Relaxed structures: Ba2Ag3GaAl4

In Ba2Ag3GaAl4, one Ba atom in 6 was replaced by Ca, Sr or La. All runs used one cell of 30 atoms, in which the atoms and the lattice relaxed.

Ba2Ag3GaAl4 (C222), relaxed in r2SCAN:
{"group": "C222", "cell": {"a": 6.485, "b": 6.492, "c": 11.143}, "sites": [["Ag", "2a", 0, 0, 0], ["Ag", "4k", 0.25, 0.25, 0.626], ["Al", "2c", 0, 0.5, 0.5], ["Al", "2d", 0, 0, 0.5], ["Al", "4k", 0.25, 0.25, 0.8742], ["Ba", "4k", 0.25, 0.25, 0.2479], ["Ga", "2b", 0, 0.5, 0]]}

Ba2Ag3GaAl4 (C222), relaxed in PBEsol:
{"group": "C222", "cell": {"a": 6.438, "b": 6.443, "c": 10.913}, "sites": [["Ag", "2a", 0, 0, 0], ["Ag", "4k", 0.25, 0.25, 0.6262], ["Al", "2c", 0, 0.5, 0.5], ["Al", "2d", 0, 0, 0.5], ["Al", "4k", 0.25, 0.25, 0.8717], ["Ba", "4k", 0.25, 0.25, 0.2477], ["Ga", "2b", 0, 0.5, 0]]}

Ba2Ag3GaAl4 (C222), relaxed in HSE06:
{"group": "C222", "cell": {"a": 6.491, "b": 6.493, "c": 11.231}, "sites": [["Ag", "2a", 0, 0, 0], ["Ag", "4k", 0.25, 0.25, 0.3735], ["Al", "2c", 0, 0.5, 0.5], ["Al", "2d", 0, 0, 0.5], ["Al", "4k", 0.25, 0.25, 0.1271], ["Ba", "4k", 0.25, 0.25, 0.7517], ["Ga", "2b", 0, 0.5, 0]]}

Ca substituting for Ba in Ba2Ag3GaAl4 (C222), 1 in 6, relaxed in r2SCAN:
30
Lattice="4.5298 4.5245 0 -4.5697 9.0889 0 0 0 11.137" pbc="T T T"
Ga 2.254 2.275 0.039
Ga -2.292 6.813 0.022
Ga 2.263 6.787 0.039
Ag -0.027 9.076 0.017
Ag 0.003 4.515 0.057
Ag 4.513 4.547 0.057
Al -2.255 4.516 1.446
Al -2.328 9.111 1.446
Al 2.258 4.531 1.459
Ca -0.007 2.269 2.706
Ba -0.007 6.799 2.784
Ba -0.046 11.352 2.784
Ag -2.231 4.495 4.141
Ag 2.258 4.531 4.091
Ag -2.352 9.132 4.141
Al -0.038 0.134 5.53
Al 2.128 2.299 5.523
Al 0.025 4.404 5.53
Al -2.292 6.813 5.523
Al 2.388 6.763 5.523
Al -0.027 9.076 5.525
Ag 0.02 6.766 6.885
Ag -0.073 11.386 6.885
Ag -0.007 2.269 7.109
Ba 2.258 4.531 8.392
Ba -2.285 9.076 8.357
Ba 2.232 9.075 8.357
Al -0.017 6.786 9.749
Al -0.036 11.365 9.749
Al -0.007 2.269 9.777

Ca substituting for Ba in Ba2Ag3GaAl4 (C222), 1 in 6, relaxed in PBEsol:
30
Lattice="4.4964 4.49 0 -4.5196 9.0032 0 0 0 10.9664" pbc="T T T"
Ga 2.23 2.263 0.026
Ag 0.016 4.463 0.048
Ag 4.473 4.525 0.048
Ga 2.259 6.725 0.026
Ga -2.264 6.75 0.017
Ag -0.015 8.995 0.012
Al -2.23 4.474 1.435
Al -2.298 9.027 1.435
Al 2.244 4.494 1.461
Ca -0.004 2.249 2.691
Ba -0.005 6.744 2.731
Ba -0.026 11.247 2.731
Ag 2.244 4.494 4.045
Ag -2.213 4.458 4.072
Ag -2.314 9.043 4.072
Al -2.264 6.75 5.445
Al -0.015 8.995 5.446
Al -0.029 0.079 5.457
Al 2.167 2.272 5.452
Al 0.021 4.418 5.457
Al 2.322 6.715 5.452
Ag 0.012 6.723 6.827
Ag -0.043 11.268 6.827
Ag -0.004 2.249 6.952
Ba -2.254 8.994 8.237
Ba 2.223 8.997 8.237
Ba 2.244 4.494 8.251
Al -0.004 2.249 9.575
Al -0.007 6.719 9.567
Al -0.024 11.272 9.567

Ca substituting for Ba in Ba2Ag3GaAl4 (C222), 1 in 6, relaxed in HSE06:
30
Lattice="4.5334 4.5278 0 -4.5852 9.1075 0 0 0 11.2135" pbc="T T T"
Ga -2.301 6.826 0.019
Ga 2.235 6.82 0.035
Ag -0.035 9.09 0.013
Ga -2.304 11.36 0.035
Ag -0.032 4.55 0.054
Ag -4.571 9.102 0.054
Al 2.258 4.536 1.434
Al -2.314 9.115 1.479
Al 2.245 9.066 1.479
Ca -0.009 2.273 2.705
Ba -0.007 6.803 2.815
Ba -0.062 11.377 2.815
Ag 2.258 4.536 4.08
Ag -2.226 4.492 4.184
Ag -2.377 9.16 4.184
Al -0.063 0.151 5.578
Al 2.113 2.325 5.569
Al 0.046 4.394 5.578
Al 2.403 6.748 5.569
Al -2.301 6.826 5.559
Al -0.035 9.09 5.563
Ag 0.022 6.77 6.923
Ag -0.091 11.41 6.923
Ag -0.009 2.273 7.196
Ba -2.302 9.096 8.405
Ba 2.233 9.084 8.405
Ba 2.258 4.536 8.476
Al -0.031 6.813 9.783
Al -0.039 11.367 9.783
Al -0.009 2.273 9.865

Sr substituting for Ba in Ba2Ag3GaAl4 (C222), 1 in 6, relaxed in r2SCAN:
30
Lattice="4.5497 4.5477 0 -4.5882 9.1339 0 0 0 11.1364" pbc="T T T"
Ag -0.026 4.577 0.033
Ga -2.301 6.847 0.01
Ga 2.243 6.847 0.022
Ag -4.575 9.117 0.033
Ag -0.026 9.121 0.009
Ga -2.294 11.395 0.022
Al 2.268 4.554 1.407
Al -2.307 9.134 1.441
Al 2.256 9.108 1.441
Sr -0.006 2.28 2.697
Ba -0.008 6.833 2.789
Ba -0.043 11.409 2.789
Ag 2.268 4.554 4.085
Ag -2.251 4.527 4.168
Ag -2.35 9.168 4.168
Al -0.05 0.105 5.548
Al 2.168 2.322 5.544
Al 0.037 4.455 5.548
Al -2.301 6.847 5.542
Al 2.369 6.786 5.544
Al -0.026 9.121 5.543
Ag 0.015 6.807 6.903
Ag -0.066 11.435 6.903
Ag -0.006 2.28 7.09
Ba 2.268 4.554 8.412
Ba -2.305 9.127 8.353
Ba 2.254 9.115 8.353
Al -0.024 6.845 9.723
Al -0.027 11.397 9.723
Al -0.006 2.28 9.796

Sr substituting for Ba in Ba2Ag3GaAl4 (C222), 1 in 6, relaxed in PBEsol:
30
Lattice="4.5203 4.5175 0 -4.5353 9.0499 0 0 0 10.949" pbc="T T T"
Ga 2.248 2.272 0.014
Ag 0.013 4.502 0.027
Ag 4.502 4.538 0.027
Ga -2.27 6.786 0.007
Ga 2.267 6.768 0.014
Ag -0.01 9.045 0.006
Al -2.25 4.511 1.417
Al 2.258 4.52 1.441
Al -2.29 9.061 1.417
Sr -0.002 2.261 2.7
Ba -0.005 6.784 2.72
Ba -0.015 11.306 2.72
Ag -2.24 4.499 4.077
Ag 2.258 4.52 4.059
Ag -2.301 9.073 4.077
Al -0.019 0.042 5.462
Al 2.216 2.277 5.458
Al 0.014 4.48 5.462
Al -2.27 6.786 5.453
Al 2.299 6.763 5.458
Al -0.01 9.045 5.453
Ag 0.006 6.771 6.836
Ag -0.026 11.319 6.836
Ag -0.002 2.261 6.901
Ba 2.258 4.52 8.238
Ba -2.266 9.044 8.232
Ba 2.246 9.046 8.232
Al -0.004 6.767 9.547
Al -0.016 11.323 9.547
Al -0.002 2.261 9.55

Sr substituting for Ba in Ba2Ag3GaAl4 (C222), 1 in 6, relaxed in HSE06:
30
Lattice="4.5385 4.5372 0 -4.6381 9.1741 0 0 0 11.1844" pbc="T T T"
Ag -0.129 4.655 0.029
Ga -2.336 6.872 0.012
Ga 2.159 6.921 0.018
Ag -4.542 9.09 0.029
Ag -0.066 9.141 0.009
Ga -2.292 11.36 0.018
Al 2.253 4.554 1.308
Al -2.297 9.143 1.509
Al 2.164 9.138 1.509
Sr -0.017 2.285 2.654
Ba -0.031 6.834 2.834
Ba -0.102 11.448 2.834
Ag 2.253 4.554 3.998
Ag -2.25 4.521 4.236
Ag -2.421 9.224 4.236
Al 2.121 2.38 5.57
Al 0.08 4.427 5.577
Al 4.425 4.681 5.577
Al 2.384 6.727 5.57
Al -2.336 6.872 5.567
Al -0.066 9.141 5.57
Ag 0.007 6.8 6.903
Ag -0.14 11.481 6.903
Ag -0.017 2.285 7.192
Ba -2.306 4.577 8.35
Ba -2.365 9.167 8.35
Ba 2.253 4.554 8.522
Al -0.072 6.909 9.706
Al -0.06 11.373 9.706
Al -0.017 2.285 9.914

La substituting for Ba in Ba2Ag3GaAl4 (C222), 1 in 6, relaxed in r2SCAN:
30
Lattice="4.544 4.5424 0 -4.5924 9.1332 0 0 0 11.0829" pbc="T T T"
Ga -2.304 6.846 0.014
Ag -0.032 9.117 0.014
Ga 2.282 2.292 0.051
Ag 4.503 4.53 0.057
Ag 0.025 4.571 0.057
Ga 2.246 6.809 0.051
Al -2.232 4.535 1.43
Al -2.377 9.157 1.43
Al 2.264 4.55 1.482
La -0.008 2.279 2.656
Ba -0.024 6.844 2.77
Ba -0.04 11.39 2.77
Ag -2.251 4.524 4.124
Ag 2.264 4.55 4.086
Ag -2.357 9.168 4.124
Al -0.034 0.141 5.487
Al 2.134 2.304 5.49
Al 0.018 4.417 5.487
Al -2.304 6.846 5.508
Al 2.394 6.797 5.49
Al -0.032 9.117 5.5
Ag 0.024 6.789 6.851
Ag -0.088 11.445 6.851
Ag -0.008 2.279 7.072
Ba -2.304 9.123 8.321
Ba 2.24 9.111 8.321
Ba 2.264 4.55 8.355
Al -0.021 6.812 9.69
Al -0.043 11.422 9.69
Al -0.008 2.279 9.769

La substituting for Ba in Ba2Ag3GaAl4 (C222), 1 in 6, relaxed in PBEsol:
30
Lattice="4.5153 4.5141 0 -4.5441 9.0569 0 0 0 10.8775" pbc="T T T"
Ga 2.247 2.285 0.043
Ag 0.038 4.509 0.049
Ag 4.468 4.529 0.049
Ga -2.277 6.79 0.015
Ga 2.259 6.753 0.043
Ag -0.019 9.047 0.014
Al -2.204 4.495 1.418
Al -2.35 9.086 1.418
Al 2.253 4.519 1.477
La -0.005 2.262 2.649
Ba -0.018 6.796 2.701
Ba -0.021 11.298 2.701
Ag -2.238 4.496 4.045
Ag 2.253 4.519 4.032
Ag -2.316 9.085 4.045
Al -0.021 0.083 5.39
Al 2.176 2.277 5.391
Al 0.011 4.441 5.39
Al -2.277 6.79 5.413
Al 2.329 6.76 5.391
Al -0.019 9.047 5.405
Ag 0.019 6.751 6.766
Ag -0.058 11.343 6.766
Ag -0.005 2.262 6.879
Ba 2.253 4.519 8.187
Ba 2.234 9.044 8.175
Ba -2.272 9.05 8.175
Al -0.005 2.262 9.522
Al -0.008 6.749 9.491
Al -0.031 11.345 9.491

La substituting for Ba in Ba2Ag3GaAl4 (C222), 1 in 6, relaxed in HSE06:
30
Lattice="4.5402 4.5384 0 -4.607 9.1435 0 0 0 11.1656" pbc="T T T"
Ga -2.315 6.852 0.009
Ag -0.045 9.121 0.012
Ag 0.002 4.615 0.06
Ga 2.203 6.831 0.054
Ga -2.292 11.412 0.054
Ag -0.091 13.628 0.06
Al -2.242 4.55 1.469
Al 2.259 4.55 1.482
Al -2.387 9.155 1.469
La -0.011 2.28 2.623
Ba -0.025 6.842 2.815
Ba -0.064 11.401 2.815
Ag 2.259 4.55 4.092
Ag -2.245 4.518 4.164
Ag -2.385 9.186 4.164
Al -0.052 0.186 5.528
Al 2.087 2.317 5.53
Al 0.03 4.374 5.528
Al 2.431 6.782 5.53
Al -2.315 6.852 5.542
Al -0.045 9.121 5.536
Ag 0.032 6.777 6.877
Ag -0.121 11.466 6.877
Ag -0.011 2.28 7.197
Ba 2.259 4.55 8.437
Ba -2.322 9.133 8.368
Ba 2.233 9.11 8.368
Al -0.036 6.825 9.72
Al -0.053 11.418 9.72
Al -0.011 2.28 9.888
